Relaxed structures: NbMo2CrN4

In NbMo2CrN4, one N atom in 16 (next to 6 Mo) was replaced by B, O or F. All runs used one cell of 32 atoms, in which the atoms and the lattice relaxed.

NbMo2CrN4 (P3m1), relaxed in r2SCAN:
{"group": "P3m1", "cell": {"a": 2.822, "c": 11.237}, "sites": [["Cr", "1a", 0, 0, 0.2521], ["Mo", "1a", 0, 0, 0.4916], ["Mo", "1a", 0, 0, 0.7473], ["N", "1b", "1/3", "2/3", 0.626], ["N", "1b", "1/3", "2/3", 0.8682], ["N", "1c", "2/3", "1/3", 0.1432], ["N", "1c", "2/3", "1/3", 0.3638], ["Nb", "1a", 0, 0, 0.0079]]}

NbMo2CrN4 (P3m1), relaxed in PBEsol:
{"group": "P3m1", "cell": {"a": 2.808, "c": 11.152}, "sites": [["Cr", "1a", 0, 0, 0.2521], ["Mo", "1a", 0, 0, 0.4919], ["Mo", "1a", 0, 0, 0.7474], ["N", "1b", "1/3", "2/3", 0.6251], ["N", "1b", "1/3", "2/3", 0.8692], ["N", "1c", "2/3", "1/3", 0.1426], ["N", "1c", "2/3", "1/3", 0.3642], ["Nb", "1a", 0, 0, 0.0076]]}

NbMo2CrN4 (P3m1), relaxed in r2SCAN+rVV10:
{"group": "P3m1", "cell": {"a": 2.816, "c": 11.224}, "sites": [["Cr", "1a", 0, 0, 0.2521], ["Mo", "1a", 0, 0, 0.4916], ["Mo", "1a", 0, 0, 0.7473], ["N", "1b", "1/3", "2/3", 0.6258], ["N", "1b", "1/3", "2/3", 0.8683], ["N", "1c", "2/3", "1/3", 0.1433], ["N", "1c", "2/3", "1/3", 0.3637], ["Nb", "1a", 0, 0, 0.0078]]}

NbMo2CrN4 (P3m1), relaxed in HSE06:
{"group": "P3m1", "cell": {"a": 2.801, "c": 11.149}, "sites": [["Cr", "1a", 0, 0, 0.2521], ["Mo", "1a", 0, 0, 0.4915], ["Mo", "1a", 0, 0, 0.7473], ["N", "1b", "1/3", "2/3", 0.6264], ["N", "1b", "1/3", "2/3", 0.8678], ["N", "1c", "2/3", "1/3", 0.1438], ["N", "1c", "2/3", "1/3", 0.3629], ["Nb", "1a", 0, 0, 0.0081]]}

NbMo2CrN4 (P3m1), relaxed in HSE12:
{"group": "P3m1", "cell": {"a": 2.795, "c": 11.138}, "sites": [["Cr", "1a", 0, 0, 0.748], ["Mo", "1a", 0, 0, 0.2527], ["Mo", "1a", 0, 0, 0.5085], ["N", "1b", "1/3", "2/3", 0.1325], ["N", "1b", "1/3", "2/3", 0.3731], ["N", "1c", "2/3", "1/3", 0.6377], ["N", "1c", "2/3", "1/3", 0.8559], ["Nb", "1a", 0, 0, 0.9917]]}

B substituting for N (next to 6 Mo) in NbMo2CrN4 (P3m1), 1 in 16, relaxed in r2SCAN:
{"group": "P3m1", "cell": {"a": 5.675, "c": 11.208}, "sites": [["B", "1a", 0, 0, 0.3779], ["Cr", "1b", "1/3", "2/3", 0.7467], ["Cr", "3d", 0.3336, 0.1668, 0.7478], ["Mo", "1b", "1/3", "2/3", 0.2531], ["Mo", "1b", "1/3", "2/3", 0.5082], ["Mo", "3d", 0.3344, 0.1672, 0.5082], ["Mo", "3d", 0.3354, 0.1677, 0.2524], ["N", "1a", 0, 0, 0.1321], ["N", "1c", "2/3", "1/3", 0.6407], ["N", "1c", "2/3", "1/3", 0.8586], ["N", "3d", 0.0039, 0.502, 0.1305], ["N", "3d", 0.1666, 0.3331, 0.635], ["N", "3d", 0.1667, 0.3334, 0.8568], ["N", "3d", 0.5008, 0.0017, 0.3741], ["Nb", "1b", "1/3", "2/3", 0.9917], ["Nb", "3d", 0.3325, 0.1663, 0.9923]]}

B substituting for N (next to 6 Mo) in NbMo2CrN4 (P3m1), 1 in 16, relaxed in PBEsol:
{"group": "P3m1", "cell": {"a": 5.641, "c": 11.136}, "sites": [["B", "1a", 0, 0, 0.3781], ["Cr", "1b", "1/3", "2/3", 0.747], ["Cr", "3d", 0.3334, 0.1667, 0.7481], ["Mo", "1b", "1/3", "2/3", 0.253], ["Mo", "1b", "1/3", "2/3", 0.508], ["Mo", "3d", 0.336, 0.168, 0.2519], ["Mo", "3d", 0.3361, 0.1681, 0.5084], ["N", "1a", 0, 0, 0.1313], ["N", "1c", "2/3", "1/3", 0.6408], ["N", "1c", "2/3", "1/3", 0.8589], ["N", "3d", 0.0038, 0.5019, 0.1295], ["N", "3d", 0.1666, 0.3332, 0.6347], ["N", "3d", 0.1667, 0.3334, 0.8572], ["N", "3d", 0.5008, 0.0016, 0.3747], ["Nb", "1b", "1/3", "2/3", 0.9918], ["Nb", "3d", 0.3326, 0.1663, 0.9925]]}

B substituting for N (next to 6 Mo) in NbMo2CrN4 (P3m1), 1 in 16, relaxed in r2SCAN+rVV10:
{"group": "P3m1", "cell": {"a": 5.661, "c": 11.196}, "sites": [["B", "1a", 0, 0, 0.3779], ["Cr", "1b", "1/3", "2/3", 0.7467], ["Cr", "3d", 0.3336, 0.1668, 0.7478], ["Mo", "1b", "1/3", "2/3", 0.2531], ["Mo", "1b", "1/3", "2/3", 0.5082], ["Mo", "3d", 0.3346, 0.1673, 0.5082], ["Mo", "3d", 0.3354, 0.1677, 0.2523], ["N", "1a", 0, 0, 0.132], ["N", "1c", "2/3", "1/3", 0.6408], ["N", "1c", "2/3", "1/3", 0.8584], ["N", "3d", 0.0039, 0.5019, 0.1304], ["N", "3d", 0.1666, 0.3331, 0.6352], ["N", "3d", 0.1667, 0.3334, 0.8567], ["N", "3d", 0.5008, 0.0017, 0.3742], ["Nb", "1b", "1/3", "2/3", 0.9917], ["Nb", "3d", 0.3325, 0.1663, 0.9924]]}

B substituting for N (next to 6 Mo) in NbMo2CrN4 (P3m1), 1 in 16, relaxed in HSE06:
{"group": "P3m1", "cell": {"a": 5.634, "c": 11.114}, "sites": [["B", "1a", 0, 0, 0.3774], ["Cr", "1b", "1/3", "2/3", 0.7464], ["Cr", "3d", 0.3354, 0.1677, 0.7474], ["Mo", "1b", "1/3", "2/3", 0.2532], ["Mo", "1b", "1/3", "2/3", 0.5084], ["Mo", "3d", 0.3344, 0.1672, 0.5086], ["Mo", "3d", 0.3358, 0.1679, 0.2522], ["N", "1a", 0, 0, 0.1324], ["N", "1c", "2/3", "1/3", 0.6407], ["N", "1c", "2/3", "1/3", 0.8574], ["N", "3d", 0.0042, 0.5021, 0.1308], ["N", "3d", 0.1662, 0.3324, 0.6359], ["N", "3d", 0.1666, 0.3332, 0.8568], ["N", "3d", 0.5009, 0.0018, 0.3739], ["Nb", "1b", "1/3", "2/3", 0.9913], ["Nb", "3d", 0.3324, 0.1662, 0.992]]}

B substituting for N (next to 6 Mo) in NbMo2CrN4 (P3m1), 1 in 16, relaxed in HSE12 (doubtful: the cells may differ in a second way, such as a distortion that only some of them made, so their differences needn't come from the stated change):
{"group": "P3m1", "cell": {"a": 5.637, "c": 11.085}, "sites": [["B", "1a", 0, 0, 0.3767], ["Cr", "1b", "1/3", "2/3", 0.7475], ["Cr", "3d", 0.3422, 0.1711, 0.7471], ["Mo", "1b", "1/3", "2/3", 0.2534], ["Mo", "1b", "1/3", "2/3", 0.51], ["Mo", "3d", 0.3311, 0.1655, 0.509], ["Mo", "3d", 0.3361, 0.1681, 0.2522], ["N", "1a", 0, 0, 0.1325], ["N", "1c", "2/3", "1/3", 0.6399], ["N", "1c", "2/3", "1/3", 0.8565], ["N", "3d", 0.0044, 0.5022, 0.1311], ["N", "3d", 0.1656, 0.3313, 0.6359], ["N", "3d", 0.1661, 0.3322, 0.8574], ["N", "3d", 0.501, 0.002, 0.3732], ["Nb", "1b", "1/3", "2/3", 0.9905], ["Nb", "3d", 0.3326, 0.1663, 0.9916]]}

O substituting for N (next to 6 Mo) in NbMo2CrN4 (P3m1), 1 in 16, relaxed in r2SCAN:
{"group": "P3m1", "cell": {"a": 5.644, "c": 11.282}, "sites": [["Cr", "1b", "1/3", "2/3", 0.7479], ["Cr", "3d", 0.3315, 0.1658, 0.7492], ["Mo", "1b", "1/3", "2/3", 0.2522], ["Mo", "1b", "1/3", "2/3", 0.5083], ["Mo", "3d", 0.3376, 0.1688, 0.2507], ["Mo", "3d", 0.3441, 0.1721, 0.5119], ["N", "1a", 0, 0, 0.1316], ["N", "1c", "2/3", "1/3", 0.6361], ["N", "1c", "2/3", "1/3", 0.8571], ["N", "3d", 0.1666, 0.3332, 0.6364], ["N", "3d", 0.1667, 0.3334, 0.8571], ["N", "3d", 0.5006, 0.0012, 0.3734], ["N", "3d", 0.5006, 0.0012, 0.1303], ["Nb", "1b", "1/3", "2/3", 0.9911], ["Nb", "3d", 0.3329, 0.1664, 0.992], ["O", "1a", 0, 0, 0.3728]]}

O substituting for N (next to 6 Mo) in NbMo2CrN4 (P3m1), 1 in 16, relaxed in PBEsol:
{"group": "P3m1", "cell": {"a": 5.613, "c": 11.199}, "sites": [["Cr", "1b", "1/3", "2/3", 0.748], ["Cr", "3d", 0.3319, 0.1659, 0.7492], ["Mo", "1b", "1/3", "2/3", 0.252], ["Mo", "1b", "1/3", "2/3", 0.5078], ["Mo", "3d", 0.3374, 0.1687, 0.2506], ["Mo", "3d", 0.3416, 0.1708, 0.5117], ["N", "1a", 0, 0, 0.1303], ["N", "1c", "2/3", "1/3", 0.6348], ["N", "1c", "2/3", "1/3", 0.8575], ["N", "3d", 0.1665, 0.333, 0.6362], ["N", "3d", 0.1667, 0.3333, 0.8579], ["N", "3d", 0.5005, 0.001, 0.3744], ["N", "3d", 0.5006, 0.0011, 0.1294], ["Nb", "1b", "1/3", "2/3", 0.9915], ["Nb", "3d", 0.333, 0.1665, 0.9923], ["O", "1a", 0, 0, 0.3724]]}

O substituting for N (next to 6 Mo) in NbMo2CrN4 (P3m1), 1 in 16, relaxed in r2SCAN+rVV10:
{"group": "P3m1", "cell": {"a": 5.63, "c": 11.271}, "sites": [["Cr", "1b", "1/3", "2/3", 0.748], ["Cr", "3d", 0.3316, 0.1658, 0.7491], ["Mo", "1b", "1/3", "2/3", 0.2522], ["Mo", "1b", "1/3", "2/3", 0.5082], ["Mo", "3d", 0.3374, 0.1687, 0.2507], ["Mo", "3d", 0.3431, 0.1716, 0.5118], ["N", "1a", 0, 0, 0.1314], ["N", "1c", "2/3", "1/3", 0.636], ["N", "1c", "2/3", "1/3", 0.8569], ["N", "3d", 0.1666, 0.3333, 0.6367], ["N", "3d", 0.1667, 0.3333, 0.8571], ["N", "3d", 0.5005, 0.0011, 0.1303], ["N", "3d", 0.5005, 0.0011, 0.3735], ["Nb", "1b", "1/3", "2/3", 0.9911], ["Nb", "3d", 0.3329, 0.1665, 0.9921], ["O", "1a", 0, 0, 0.3726]]}

O substituting for N (next to 6 Mo) in NbMo2CrN4 (P3m1), 1 in 16, relaxed in HSE06 (doubtful: the cells may differ in a second way, such as a distortion that only some of them made, so their differences needn't come from the stated change):
{"group": "P3m1", "cell": {"a": 5.612, "c": 11.186}, "sites": [["Cr", "1b", "1/3", "2/3", 0.7477], ["Cr", "3d", 0.3251, 0.1626, 0.7489], ["Mo", "1b", "1/3", "2/3", 0.2523], ["Mo", "1b", "1/3", "2/3", 0.5078], ["Mo", "3d", 0.3368, 0.1684, 0.2506], ["Mo", "3d", 0.3464, 0.1732, 0.5122], ["N", "1a", 0, 0, 0.1318], ["N", "1c", "2/3", "1/3", 0.6367], ["N", "1c", "2/3", "1/3", 0.8584], ["N", "3d", 0.1675, 0.335, 0.8568], ["N", "3d", 0.1679, 0.3357, 0.6372], ["N", "3d", 0.5006, 0.0013, 0.1308], ["N", "3d", 0.5008, 0.0016, 0.3727], ["Nb", "1b", "1/3", "2/3", 0.9917], ["Nb", "3d", 0.3337, 0.1669, 0.9911], ["O", "1a", 0, 0, 0.3724]]}

O substituting for N (next to 6 Mo) in NbMo2CrN4 (P3m1), 1 in 16, relaxed in HSE12 (doubtful: the cells may differ in a second way, such as a distortion that only some of them made, so their differences needn't come from the stated change):
{"group": "P3m1", "cell": {"a": 5.613, "c": 11.168}, "sites": [["Cr", "1b", "1/3", "2/3", 0.7482], ["Cr", "3d", 0.323, 0.1615, 0.7488], ["Mo", "1b", "1/3", "2/3", 0.2527], ["Mo", "1b", "1/3", "2/3", 0.5106], ["Mo", "3d", 0.3371, 0.1685, 0.2506], ["Mo", "3d", 0.351, 0.1755, 0.512], ["N", "1a", 0, 0, 0.1325], ["N", "1c", "2/3", "1/3", 0.6363], ["N", "1c", "2/3", "1/3", 0.8602], ["N", "3d", 0.1687, 0.3374, 0.8581], ["N", "3d", 0.1696, 0.3392, 0.6359], ["N", "3d", 0.5009, 0.0017, 0.1315], ["N", "3d", 0.5011, 0.0022, 0.3712], ["Nb", "1b", "1/3", "2/3", 0.9915], ["Nb", "3d", 0.3331, 0.1666, 0.9904], ["O", "1a", 0, 0, 0.3726]]}

F substituting for N (next to 6 Mo) in NbMo2CrN4 (P3m1), 1 in 16, relaxed in r2SCAN:
{"group": "P3m1", "cell": {"a": 5.689, "c": 11.303}, "sites": [["Cr", "1b", "1/3", "2/3", 0.745], ["Cr", "3d", 0.3273, 0.1636, 0.7486], ["F", "1a", 0, 0, 0.4273], ["Mo", "1b", "1/3", "2/3", 0.2513], ["Mo", "1b", "1/3", "2/3", 0.5075], ["Mo", "3d", 0.3378, 0.1689, 0.2436], ["Mo", "3d", 0.3693, 0.1846, 0.5125], ["N", "1a", 0, 0, 0.128], ["N", "1c", "2/3", "1/3", 0.642], ["N", "1c", "2/3", "1/3", 0.8582], ["N", "3d", 0.0028, 0.5014, 0.1252], ["N", "3d", 0.1668, 0.3336, 0.8561], ["N", "3d", 0.1671, 0.3342, 0.6341], ["N", "3d", 0.5012, 0.0025, 0.372], ["Nb", "1b", "1/3", "2/3", 0.989], ["Nb", "3d", 0.3331, 0.1665, 0.9895]]}

F substituting for N (next to 6 Mo) in NbMo2CrN4 (P3m1), 1 in 16, relaxed in PBEsol:
{"group": "P3m1", "cell": {"a": 5.651, "c": 11.232}, "sites": [["Cr", "1b", "1/3", "2/3", 0.7456], ["Cr", "3d", 0.3289, 0.1645, 0.7488], ["F", "1a", 0, 0, 0.4213], ["Mo", "1b", "1/3", "2/3", 0.2513], ["Mo", "1b", "1/3", "2/3", 0.5074], ["Mo", "3d", 0.3395, 0.1697, 0.2438], ["Mo", "3d", 0.3654, 0.1827, 0.5125], ["N", "1a", 0, 0, 0.1285], ["N", "1c", "2/3", "1/3", 0.6416], ["N", "1c", "2/3", "1/3", 0.8586], ["N", "3d", 0.0027, 0.5014, 0.1246], ["N", "3d", 0.1667, 0.3334, 0.8566], ["N", "3d", 0.1667, 0.3335, 0.6339], ["N", "3d", 0.501, 0.0021, 0.373], ["Nb", "1b", "1/3", "2/3", 0.9891], ["Nb", "3d", 0.3329, 0.1664, 0.99]]}

F substituting for N (next to 6 Mo) in NbMo2CrN4 (P3m1), 1 in 16, relaxed in r2SCAN+rVV10:
{"group": "P3m1", "cell": {"a": 5.673, "c": 11.292}, "sites": [["Cr", "1b", "1/3", "2/3", 0.7451], ["Cr", "3d", 0.3276, 0.1638, 0.7487], ["F", "1a", 0, 0, 0.426], ["Mo", "1b", "1/3", "2/3", 0.2514], ["Mo", "1b", "1/3", "2/3", 0.5073], ["Mo", "3d", 0.3374, 0.1687, 0.2438], ["Mo", "3d", 0.3684, 0.1842, 0.5126], ["N", "1a", 0, 0, 0.1279], ["N", "1c", "2/3", "1/3", 0.642], ["N", "1c", "2/3", "1/3", 0.858], ["N", "3d", 0.0027, 0.5014, 0.1252], ["N", "3d", 0.1668, 0.3337, 0.856], ["N", "3d", 0.1669, 0.3339, 0.6341], ["N", "3d", 0.5012, 0.0024, 0.3721], ["Nb", "1b", "1/3", "2/3", 0.9891], ["Nb", "3d", 0.3331, 0.1666, 0.9896]]}

F substituting for N (next to 6 Mo) in NbMo2CrN4 (P3m1), 1 in 16, relaxed in HSE06 (doubtful: the cells may differ in a second way, such as a distortion that only some of them made, so their differences needn't come from the stated change):
{"group": "P3m1", "cell": {"a": 5.667, "c": 11.193}, "sites": [["Cr", "1b", "1/3", "2/3", 0.7446], ["Cr", "3d", 0.3211, 0.1606, 0.7477], ["F", "1a", 0, 0, 0.4314], ["Mo", "1b", "1/3", "2/3", 0.2512], ["Mo", "1b", "1/3", "2/3", 0.5064], ["Mo", "3d", 0.3372, 0.1686, 0.2433], ["Mo", "3d", 0.3708, 0.1854, 0.5128], ["N", "1a", 0, 0, 0.128], ["N", "1c", "2/3", "1/3", 0.641], ["N", "1c", "2/3", "1/3", 0.8589], ["N", "3d", 0.0032, 0.5016, 0.1256], ["N", "3d", 0.1676, 0.3352, 0.8567], ["N", "3d", 0.1688, 0.3377, 0.6349], ["N", "3d", 0.5016, 0.0031, 0.3715], ["Nb", "1b", "1/3", "2/3", 0.9891], ["Nb", "3d", 0.3341, 0.167, 0.9885]]}

F substituting for N (next to 6 Mo) in NbMo2CrN4 (P3m1), 1 in 16, relaxed in HSE12 (doubtful: the cells may differ in a second way, such as a distortion that only some of them made, so their differences needn't come from the stated change):
{"group": "P3m1", "cell": {"a": 5.67, "c": 11.167}, "sites": [["Cr", "1b", "1/3", "2/3", 0.7445], ["Cr", "3d", 0.3198, 0.1599, 0.7473], ["F", "1a", 0, 0, 0.4341], ["Mo", "1b", "1/3", "2/3", 0.2511], ["Mo", "1b", "1/3", "2/3", 0.5074], ["Mo", "3d", 0.337, 0.1685, 0.2433], ["Mo", "3d", 0.3722, 0.1861, 0.5128], ["N", "1a", 0, 0, 0.1279], ["N", "1c", "2/3", "1/3", 0.64], ["N", "1c", "2/3", "1/3", 0.86], ["N", "3d", 0.0033, 0.5016, 0.1261], ["N", "3d", 0.1685, 0.3369, 0.858], ["N", "3d", 0.1705, 0.341, 0.6337], ["N", "3d", 0.5018, 0.0035, 0.3705], ["Nb", "1b", "1/3", "2/3", 0.9887], ["Nb", "3d", 0.3348, 0.1674, 0.9881]]}
